Relaxed structures: NbMo

The outermost plane of Mo on both faces of a (010) film of NbMo was replaced by Ti, Ta or Re. The film has 8 atoms in its cell. They relaxed, at the in-plane lattice that an earlier step gave it.

A (010) film of NbMo, about 9 Å thick ({110} on the underlying cubic axes), relaxed in PBE (Quantum ESPRESSO):
8
Lattice="4.5265 0 0 0 3.2332 0 0 0 19.8943" pbc="T T F"
Nb 0 1.617 6.488
Mo 2.263 0 6.648
Nb 0 0 8.781
Mo 2.263 1.617 8.786
Mo 2.263 0 11.108
Nb 0 1.617 11.113
Mo 2.263 1.617 13.246
Nb 0 0 13.407

A (010) film of NbMo, about 9 Å thick ({110} on the underlying cubic axes), with Ti for the outermost Mo, relaxed in PBE (Quantum ESPRESSO):
8
Lattice="4.5265 0 0 0 3.2332 0 0 0 19.9104" pbc="T T F"
Nb 0 1.617 6.482
Ti 2.263 0 6.642
Nb 0 0 8.761
Mo 2.263 1.617 8.849
Mo 2.263 0 11.062
Nb 0 1.617 11.15
Ti 2.263 1.617 13.268
Nb 0 0 13.428

A (010) film of NbMo, about 9 Å thick ({110} on the underlying cubic axes), with Ta for the outermost Mo, relaxed in PBE (Quantum ESPRESSO):
8
Lattice="4.5265 0 0 0 3.2332 0 0 0 19.9104" pbc="T T F"
Nb 0 1.617 6.458
Ta 2.263 0 6.569
Nb 0 0 8.771
Mo 2.263 1.617 8.829
Mo 2.263 0 11.081
Nb 0 1.617 11.139
Ta 2.263 1.617 13.341
Nb 0 0 13.453

A (010) film of NbMo, about 9 Å thick ({110} on the underlying cubic axes), with Re for the outermost Mo, relaxed in PBE (Quantum ESPRESSO):
8
Lattice="4.5265 0 0 0 3.2332 0 0 0 19.9104" pbc="T T F"
Nb 0 1.617 6.477
Re 2.263 0 6.716
Nb 0 0 8.807
Mo 2.263 1.617 8.795
Mo 2.263 0 11.115
Nb 0 1.617 11.104
Re 2.263 1.617 13.194
Nb 0 0 13.434
